Relaxed structures: Pt5S8Se2

In Pt5S8Se2, one S atom in 24 (site 1 of 4) was replaced by P, Cl or Sb. All runs used one cell of 45 atoms, in which the atoms and the lattice relaxed.

P substituting for S (site 1 of 4) in Pt5S8Se2 (P-3m1), 1 in 24, relaxed in r2SCAN+D3(BJ):
{"group": "P31m", "cell": {"a": 6.224, "c": 25.114}, "sites": [["P", "1a", 0, 0, 0.8445], ["Pt", "3c", 0, 0.6667, 0.6005], ["Pt", "3c", 0, 0.6667, 0.2054], ["Pt", "3c", 0, 0.6667, 0.4031], ["Pt", "3c", 0, 0.6667, 0.9923], ["Pt", "3c", 0, 0.6678, 0.7994], ["S", "1a", 0, 0, 0.2532], ["S", "1a", 0, 0, 0.4509], ["S", "1a", 0, 0, 0.648], ["S", "2b", "1/3", "2/3", 0.2532], ["S", "2b", "1/3", "2/3", 0.4509], ["S", "2b", "1/3", "2/3", 0.6484], ["S", "2b", "1/3", "2/3", 0.8461], ["S", "3c", 0, 0.3223, 0.7504], ["S", "3c", 0, 0.3326, 0.5527], ["S", "3c", 0, 0.3332, 0.1575], ["S", "3c", 0, 0.3333, 0.3554], ["Se", "1a", 0, 0, 0.0472], ["Se", "2b", "1/3", "2/3", 0.0472], ["Se", "3c", 0, 0.3297, 0.9382]]}

P substituting for S (site 1 of 4) in Pt5S8Se2 (P-3m1), 1 in 24, relaxed in rVV10:
{"group": "P31m", "cell": {"a": 6.354, "c": 25.078}, "sites": [["P", "1a", 0, 0, 0.1572], ["Pt", "3c", 0, 0.3316, 0.2031], ["Pt", "3c", 0, 0.3332, 0.0043], ["Pt", "3c", 0, 0.3333, 0.794], ["Pt", "3c", 0, 0.3333, 0.5972], ["Pt", "3c", 0, 0.3334, 0.4007], ["S", "1a", 0, 0, 0.3523], ["S", "1a", 0, 0, 0.5485], ["S", "1a", 0, 0, 0.7452], ["S", "2b", "1/3", "2/3", 0.1553], ["S", "2b", "1/3", "2/3", 0.3519], ["S", "2b", "1/3", "2/3", 0.5485], ["S", "2b", "1/3", "2/3", 0.7452], ["S", "3c", 0, 0.6668, 0.6458], ["S", "3c", 0, 0.6668, 0.8428], ["S", "3c", 0, 0.6676, 0.4493], ["S", "3c", 0, 0.6775, 0.2529], ["Se", "1a", 0, 0, 0.9482], ["Se", "2b", "1/3", "2/3", 0.9484], ["Se", "3c", 0, 0.6696, 0.0598]]}

Cl substituting for S (site 1 of 4) in Pt5S8Se2 (P-3m1), 1 in 24, relaxed in r2SCAN+D3(BJ):
{"group": "P31m", "cell": {"a": 6.215, "c": 25.784}, "sites": [["Cl", "1a", 0, 0, 0.158], ["Pt", "3c", 0, 0.3333, 0.9973], ["Pt", "3c", 0, 0.3334, 0.79], ["Pt", "3c", 0, 0.3334, 0.5967], ["Pt", "3c", 0, 0.3342, 0.4035], ["Pt", "3c", 0, 0.341, 0.2138], ["S", "1a", 0, 0, 0.3565], ["S", "1a", 0, 0, 0.5501], ["S", "1a", 0, 0, 0.7434], ["S", "2b", "1/3", "2/3", 0.1664], ["S", "2b", "1/3", "2/3", 0.357], ["S", "2b", "1/3", "2/3", 0.5501], ["S", "2b", "1/3", "2/3", 0.7434], ["S", "3c", 0, 0.6666, 0.8368], ["S", "3c", 0, 0.6667, 0.6434], ["S", "3c", 0, 0.6669, 0.4502], ["S", "3c", 0, 0.6691, 0.2596], ["Se", "1a", 0, 0, 0.944], ["Se", "2b", "1/3", "2/3", 0.9442], ["Se", "3c", 0, 0.6656, 0.0507]]}

Cl substituting for S (site 1 of 4) in Pt5S8Se2 (P-3m1), 1 in 24, relaxed in rVV10:
{"group": "P31m", "cell": {"a": 6.35, "c": 25.465}, "sites": [["Cl", "1a", 0, 0, 0.1544], ["Pt", "3c", 0, 0.6586, 0.212], ["Pt", "3c", 0, 0.6656, 0.4035], ["Pt", "3c", 0, 0.6665, 0.5973], ["Pt", "3c", 0, 0.6666, 0.7911], ["Pt", "3c", 0, 0.6667, 0.9975], ["S", "1a", 0, 0, 0.355], ["S", "1a", 0, 0, 0.5493], ["S", "1a", 0, 0, 0.7431], ["S", "2b", "1/3", "2/3", 0.1633], ["S", "2b", "1/3", "2/3", 0.3557], ["S", "2b", "1/3", "2/3", 0.5494], ["S", "2b", "1/3", "2/3", 0.7432], ["S", "3c", 0, 0.3297, 0.2592], ["S", "3c", 0, 0.3328, 0.4514], ["S", "3c", 0, 0.3333, 0.6452], ["S", "3c", 0, 0.3335, 0.8392], ["Se", "1a", 0, 0, 0.9424], ["Se", "2b", "1/3", "2/3", 0.9427], ["Se", "3c", 0, 0.3351, 0.0526]]}

Sb substituting for S (site 1 of 4) in Pt5S8Se2 (P-3m1), 1 in 24, relaxed in r2SCAN+D3(BJ):
{"group": "P31m", "cell": {"a": 6.251, "c": 25.161}, "sites": [["Pt", "3c", 0, 0.3314, 0.9967], ["Pt", "3c", 0, 0.3333, 0.2077], ["Pt", "3c", 0, 0.3333, 0.4035], ["Pt", "3c", 0, 0.3336, 0.5987], ["Pt", "3c", 0, 0.3418, 0.7925], ["S", "1a", 0, 0, 0.2551], ["S", "1a", 0, 0, 0.4508], ["S", "1a", 0, 0, 0.6458], ["S", "2b", "1/3", "2/3", 0.2551], ["S", "2b", "1/3", "2/3", 0.4508], ["S", "2b", "1/3", "2/3", 0.6462], ["S", "2b", "1/3", "2/3", 0.8395], ["S", "3c", 0, 0.6667, 0.1602], ["S", "3c", 0, 0.6667, 0.3561], ["S", "3c", 0, 0.6677, 0.5514], ["S", "3c", 0, 0.6849, 0.744], ["Sb", "1a", 0, 0, 0.8509], ["Se", "1a", 0, 0, 0.0521], ["Se", "2b", "1/3", "2/3", 0.0507], ["Se", "3c", 0, 0.6678, 0.9428]]}

Sb substituting for S (site 1 of 4) in Pt5S8Se2 (P-3m1), 1 in 24, relaxed in rVV10:
{"group": "P31m", "cell": {"a": 6.381, "c": 25.191}, "sites": [["Pt", "3c", 0, 0.6589, 0.7905], ["Pt", "3c", 0, 0.6663, 0.5971], ["Pt", "3c", 0, 0.6667, 0.4028], ["Pt", "3c", 0, 0.6667, 0.2082], ["Pt", "3c", 0, 0.6686, 0.0004], ["S", "1a", 0, 0, 0.2565], ["S", "1a", 0, 0, 0.4509], ["S", "1a", 0, 0, 0.6451], ["S", "2b", "1/3", "2/3", 0.2564], ["S", "2b", "1/3", "2/3", 0.4509], ["S", "2b", "1/3", "2/3", 0.6453], ["S", "2b", "1/3", "2/3", 0.8384], ["S", "3c", 0, 0.3152, 0.7414], ["S", "3c", 0, 0.3321, 0.549], ["S", "3c", 0, 0.3332, 0.1599], ["S", "3c", 0, 0.3332, 0.3547], ["Sb", "1a", 0, 0, 0.8506], ["Se", "1a", 0, 0, 0.0567], ["Se", "2b", "1/3", "2/3", 0.0553], ["Se", "3c", 0, 0.3332, 0.9452]]}
